Crystal record: MoWO6 (P1)

This crystal was built from MoO3 (Cc) by replacing 50% of the Mo by W in an ordered pattern.

The geometry is from PBEsol (VASP, 520 eV cutoff). Single-point runs followed with the hybrid HSE06 (Quantum ESPRESSO) and the hybrid CAM-B3LYP (VASP).

Computing times, on virtual CPUs of a shared Intel Xeon server
Method | k-points | One run
PBEsol (VASP) | 6×6×6 | not given
CAM-B3LYP (VASP) | 4×4×3 | not given
HSE06 (Quantum ESPRESSO) | 4×4×3 | 39 min on 16 CPUs
HSE06+BSE (VASP) | 6×6×6 | not given
One run is the wall time to compute the 8-atom cell from scratch, at fixed geometry with those k-points, plus any analysis of its bands, orbitals and charges, which differs between methods. The time of a method with +BSE in its name includes its semilocal bands and screening, but not the run whose gap it borrows.

Spin-orbit coupling is left out of the properties listed below, though the crystal holds W. CAM-B3LYP is a long-range-corrected hybrid that was made for molecules, and leaves out a solid's screening. CAM-B3LYP typically makes a semiconductor's gap 2.5 eV too wide.

data_MoWO6
_symmetry_space_group_name_H-M 'P1'
_symmetry_Int_Tables_number 1
_cell_length_a 5.376
_cell_length_b 5.38
_cell_length_c 5.398
_cell_angle_alpha 60.41
_cell_angle_beta 60.15
_cell_angle_gamma 60.03
loop_
_atom_site_label
_atom_site_fract_x
_atom_site_fract_y
_atom_site_fract_z
O1 0.4945 0.713 0.3002
O2 0.4944 0.2099 0.795
O3 0.0164 0.7229 0.817
O4 0.4427 0.2322 0.3115
O5 0.9578 0.7509 0.3326
O6 0.9627 0.25 0.8287
W1 0.749 0.9983 0.009
Mo1 0.2431 0.5001 0.5074

Property | Method and value
Band gap (eV) | PBEsol gives 1.73, HSE06 gives 2.81, CAM-B3LYP gives 5.92
Formation energy (eV/atom) | PBEsol gives −2.103
Volume per atom (Å³) | PBEsol gives 13.86
Harmonic-mean electron mass (m_e) | PBEsol gives 0.745

In PBEsol the valence edge is mainly O p; the conduction edge is mainly Mo d, W d and O p. In ABINIT, PBEsol gives a harmonic-mean electron mass of 1.028 m_e. r2SCAN in the program GPAW has no result, as its relaxation didn't settle in 14 steps. Excitons were added by the Bethe-Salpeter equation (HSE06+BSE, in VASP), on r2SCAN bands moved rigidly to the gap of HSE06. In tests, such excitons' binding energies lay 10 to 90% above those of published calculations. The ions are held still. In a polar crystal their screening weakens the real binding, at times severalfold if it is well under 1 eV. In HSE06+BSE, the lowest direct exciton's binding energy is 0.47 eV. The binding energy counts from the smallest direct gap, and that exciton is dark or weak.

At 0 K, PBEsol finds a vibration that is very soft or unstable. N12 in the program VASP and the machine-learned potential CHGNet 0.3.0 relax the crystal into a higher symmetry, or very nearly so. Its PBEsol energy of mixing from MoO3 and WO3 in the Cc structure is +8 meV/atom.